Relaxed structures: Sr2SnO4

A uniaxial stress strained Sr2SnO4 along [110]. Positive strain is tensile. The atoms and the rest of the lattice relaxed, so that the only stress is the imposed one.

Sr2SnO4 (I4/mmm), -1% uniaxial strain along [110], relaxed in HSE06 (VASP):
{"group": "Fmmm", "cell": {"a": 5.684, "b": 5.758, "c": 12.642}, "sites": [["O", "8e", 0.25, 0.25, 0], ["O", "8i", 0, 0, 0.163], ["Sn", "4a", 0, 0, 0], ["Sr", "8i", 0, 0, 0.3534]]}

Sr2SnO4 (I4/mmm), -1% uniaxial strain along [110], relaxed in PBEsol (GPAW):
{"group": "Fmmm", "cell": {"a": 5.676, "b": 5.753, "c": 12.577}, "sites": [["O", "8e", 0.25, 0.25, 0], ["O", "8i", 0, 0, 0.164], ["Sn", "4a", 0, 0, 0], ["Sr", "8i", 0, 0, 0.3537]]}

Sr2SnO4 (I4/mmm), -1% uniaxial strain along [110], relaxed in r2SCAN (VASP):
{"group": "Fmmm", "cell": {"a": 5.688, "b": 5.764, "c": 12.685}, "sites": [["O", "8e", 0.25, 0.25, 0], ["O", "8i", 0, 0, 0.1632], ["Sn", "4a", 0, 0, 0], ["Sr", "8i", 0, 0, 0.3534]]}

Sr2SnO4 (I4/mmm), -2% uniaxial strain along [110], relaxed in HSE06 (VASP):
{"group": "Fmmm", "cell": {"a": 5.626, "b": 5.776, "c": 12.673}, "sites": [["O", "8e", 0.25, 0.25, 0], ["O", "8i", 0, 0, 0.1629], ["Sn", "4a", 0, 0, 0], ["Sr", "8i", 0, 0, 0.3532]]}

Sr2SnO4 (I4/mmm), -2% uniaxial strain along [110], relaxed in PBEsol (GPAW):
{"group": "Fmmm", "cell": {"a": 5.619, "b": 5.773, "c": 12.605}, "sites": [["O", "8e", 0.25, 0.25, 0], ["O", "8i", 0, 0, 0.164], ["Sn", "4a", 0, 0, 0], ["Sr", "8i", 0, 0, 0.3535]]}

Sr2SnO4 (I4/mmm), -2% uniaxial strain along [110], relaxed in r2SCAN (VASP):
{"group": "Fmmm", "cell": {"a": 5.631, "b": 5.783, "c": 12.714}, "sites": [["O", "8e", 0.25, 0.25, 0], ["O", "8i", 0, 0, 0.1631], ["Sn", "4a", 0, 0, 0], ["Sr", "8i", 0, 0, 0.3532]]}

Sr2SnO4 (I4/mmm), -3% uniaxial strain along [110], relaxed in HSE06 (VASP):
{"group": "Fmmm", "cell": {"a": 5.569, "b": 5.796, "c": 12.704}, "sites": [["O", "8e", 0.25, 0.25, 0], ["O", "8i", 0, 0, 0.1629], ["Sn", "4a", 0, 0, 0], ["Sr", "8i", 0, 0, 0.3529]]}

Sr2SnO4 (I4/mmm), -3% uniaxial strain along [110], relaxed in PBEsol (GPAW):
{"group": "Fmmm", "cell": {"a": 5.562, "b": 5.794, "c": 12.634}, "sites": [["O", "8e", 0.25, 0.25, 0], ["O", "8i", 0, 0, 0.1639], ["Sn", "4a", 0, 0, 0], ["Sr", "8i", 0, 0, 0.3532]]}

Sr2SnO4 (I4/mmm), -3% uniaxial strain along [110], relaxed in r2SCAN (VASP):
{"group": "Fmmm", "cell": {"a": 5.573, "b": 5.803, "c": 12.744}, "sites": [["O", "8e", 0.25, 0.25, 0], ["O", "8i", 0, 0, 0.1631], ["Sn", "4a", 0, 0, 0], ["Sr", "8i", 0, 0, 0.3529]]}

Sr2SnO4 (I4/mmm), -3% uniaxial strain along [110], other dimensions held, relaxed in HSE06 (VASP):
{"group": "Fmmm", "cell": {"a": 5.569, "b": 5.741, "c": 12.613}, "sites": [["O", "8e", 0.25, 0.25, 0], ["O", "8i", 0, 0, 0.1634], ["Sn", "4a", 0, 0, 0], ["Sr", "8i", 0, 0, 0.3529]]}

Sr2SnO4 (I4/mmm), -3% uniaxial strain along [110], other dimensions held, relaxed in PBEsol (GPAW):
{"group": "Fmmm", "cell": {"a": 5.562, "b": 5.734, "c": 12.55}, "sites": [["O", "8e", 0.25, 0.25, 0], ["O", "8i", 0, 0, 0.1644], ["Sn", "4a", 0, 0, 0], ["Sr", "8i", 0, 0, 0.3532]]}

Sr2SnO4 (I4/mmm), -3% uniaxial strain along [110], other dimensions held, relaxed in r2SCAN (VASP):
{"group": "Fmmm", "cell": {"a": 5.573, "b": 5.746, "c": 12.657}, "sites": [["O", "8e", 0.25, 0.25, 0], ["O", "8i", 0, 0, 0.1636], ["Sn", "4a", 0, 0, 0], ["Sr", "8i", 0, 0, 0.3529]]}
